Relaxed structures: Zr4ZnIn

Films of Zr4ZnIn with (110) faces were cut to different thicknesses. Each has the bulk's composition, and bare surfaces. Indices refer to the conventional cell of the ordered crystal (C2/m). The in-plane lattice was held at the bulk's, and all atoms relaxed.

Zr4ZnIn (C2/m), relaxed in PBEsol:
{"group": "C2/m", "cell": {"a": 10.276, "b": 3.896, "c": 6.506, "beta": 108.33}, "sites": [["In", "2c", 0, 0, 0.5], ["Zn", "2a", 0, 0, 0], ["Zr", "4i", 0.1576, 0.5, 0.8409], ["Zr", "4i", 0.1634, 0.5, 0.321]]}

The (110) surface of Zr4ZnIn (C2/m), 3.6 Å film, relaxed in r2SCAN:
6
Lattice="6.6364 0.0002 0 -1.6485 5.4182 0 0 0 15.4778" pbc="T T F"
Zr -0.024 4.485 6.631
Zr 3.366 4.531 6.664
Zn 0 1.49 7.739
In 3.318 1.49 7.739
Zr 1.622 3.867 8.814
Zr 5.012 3.914 8.847

The (110) surface of Zr4ZnIn (C2/m), 3.6 Å film, relaxed in PBEsol:
6
Lattice="6.5057 0 0 -1.6162 5.2522 0 0 0 15.4778" pbc="T T F"
Zr -0.024 4.303 6.621
Zr 3.3 4.37 6.657
Zn 0 1.444 7.739
In 3.253 1.444 7.739
Zr 1.589 3.771 8.821
Zr 4.914 3.838 8.857

The (110) surface of Zr4ZnIn (C2/m), 7.2 Å film, relaxed in r2SCAN:
12
Lattice="6.6364 0.0002 0 -1.6485 5.4182 0 0 0 19.0956" pbc="T T F"
In 2.673 2.323 6.912
Zr -0.468 5.131 7.167
Zr 2.848 5.343 7.192
Zn -0.315 2.126 7.388
Zr 4.505 3.516 9.111
Zr 1.199 3.682 9.161
Zr 5.437 0.789 9.935
Zr 2.131 0.955 9.984
Zn 0.315 2.345 11.707
Zr 2.14 4.546 11.903
Zr -1.18 4.758 11.928
In 3.964 2.148 12.184

The (110) surface of Zr4ZnIn (C2/m), 7.2 Å film, relaxed in PBEsol:
12
Lattice="6.5057 0 0 -1.6162 5.2522 0 0 0 19.0956" pbc="T T F"
In 2.567 2.281 6.859
Zr -0.46 4.938 7.173
Zr 2.758 5.202 7.218
Zn -0.314 2.057 7.362
Zr 4.39 3.388 9.109
Zr 1.165 3.557 9.185
Zr 5.341 0.776 9.91
Zr 2.115 0.945 9.987
Zn 0.314 2.277 11.734
Zr 2.131 4.384 11.878
Zr -1.156 4.647 11.923
In 3.938 2.053 12.236

The (110) surface of Zr4ZnIn (C2/m), 10.9 Å film, relaxed in r2SCAN:
18
Lattice="6.6364 0.0002 0 -1.6485 5.4182 0 0 0 22.7134" pbc="T T F"
In 3.162 2.439 6.885
Zr -0.039 5.256 7.042
Zn 0.165 2.256 7.238
Zr 5.001 0.087 7.262
Zr 5.042 3.65 8.991
Zr 1.608 3.813 9.041
Zr 1.594 0.794 10.027
Zr 5.037 0.746 10.212
Zn 0 2.98 11.357
In 3.318 2.98 11.357
Zr 1.6 5.214 12.502
Zr 5.042 5.166 12.686
Zr 5.029 2.148 13.673
Zr 1.595 2.311 13.722
Zr 3.284 0.455 15.451
Zn -0.165 3.704 15.475
Zr 0.039 0.704 15.671
In 3.475 3.522 15.828

The (110) surface of Zr4ZnIn (C2/m), 10.9 Å film, relaxed in PBEsol:
18
Lattice="6.5057 0 0 -1.6162 5.2522 0 0 0 22.7134" pbc="T T F"
In 3 2.457 6.705
Zr -0.056 4.993 6.924
Zn 0.205 2.143 7.174
Zr 4.803 0.172 7.371
Zr 4.924 3.448 8.938
Zr 1.576 3.663 9.036
Zr 1.586 0.747 9.872
Zr 4.972 0.665 10.276
Zn 0 2.889 11.357
In 3.253 2.889 11.357
Zr 1.534 5.113 12.438
Zr 4.919 5.031 12.841
Zr 4.93 2.115 13.677
Zr 1.581 2.33 13.775
Zr 3.319 0.353 15.342
Zn -0.205 3.635 15.539
Zr 0.056 0.784 15.789
In 3.506 3.321 16.008

The (110) surface of Zr4ZnIn (C2/m), 14.5 Å film, relaxed in r2SCAN:
24
Lattice="6.6364 0.0002 0 -1.6485 5.4182 0 0 0 26.3312" pbc="T T F"
In 3.029 2.424 7.04
Zr -0.123 5.178 7.032
Zr 4.919 0.086 7.265
Zn 0.126 2.214 7.456
Zr 4.965 3.72 9.079
Zr 1.55 3.925 9.192
Zr 1.604 0.922 9.936
Zr 5.025 0.866 10.16
Zn 0.024 2.881 11.488
In 3.282 2.964 11.505
Zr -1.529 5.24 12.469
Zr 1.577 5.322 12.494
Zr 5.06 2.128 13.838
Zr 1.529 2.211 13.863
In 3.354 4.487 14.826
Zn -0.023 4.57 14.843
Zr 3.26 1.166 16.171
Zr 0.045 1.111 16.395
Zr 5.087 3.526 17.139
Zr 1.672 3.731 17.252
Zn -0.125 5.237 18.875
Zr 3.366 1.947 19.066
Zr 0.123 2.272 19.299
In 3.608 5.027 19.291

The (110) surface of Zr4ZnIn (C2/m), 14.5 Å film, relaxed in PBEsol:
24
Lattice="6.5057 0 0 -1.6162 5.2522 0 0 0 26.3312" pbc="T T F"
In 2.853 2.364 6.871
Zr -0.181 4.882 6.939
Zr 4.702 0.096 7.328
Zn 0.117 2.052 7.396
Zr 4.818 3.482 9.022
Zr 1.496 3.719 9.164
Zr 1.594 0.817 9.837
Zr 4.938 0.748 10.189
Zn 0.046 2.756 11.46
In 3.202 2.838 11.481
Zr -1.485 5.05 12.461
Zr 1.543 5.144 12.51
Zr 4.962 2.078 13.821
Zr 1.485 2.172 13.871
In 3.303 4.384 14.85
Zn -0.046 4.466 14.872
Zr 3.184 1.222 16.142
Zr 0.022 1.153 16.495
Zr 5.009 3.503 17.167
Zr 1.687 3.74 17.309
Zn -0.117 5.17 18.935
Zr 3.419 1.874 19.003
Zr 0.181 2.34 19.393
In 3.652 4.858 19.46
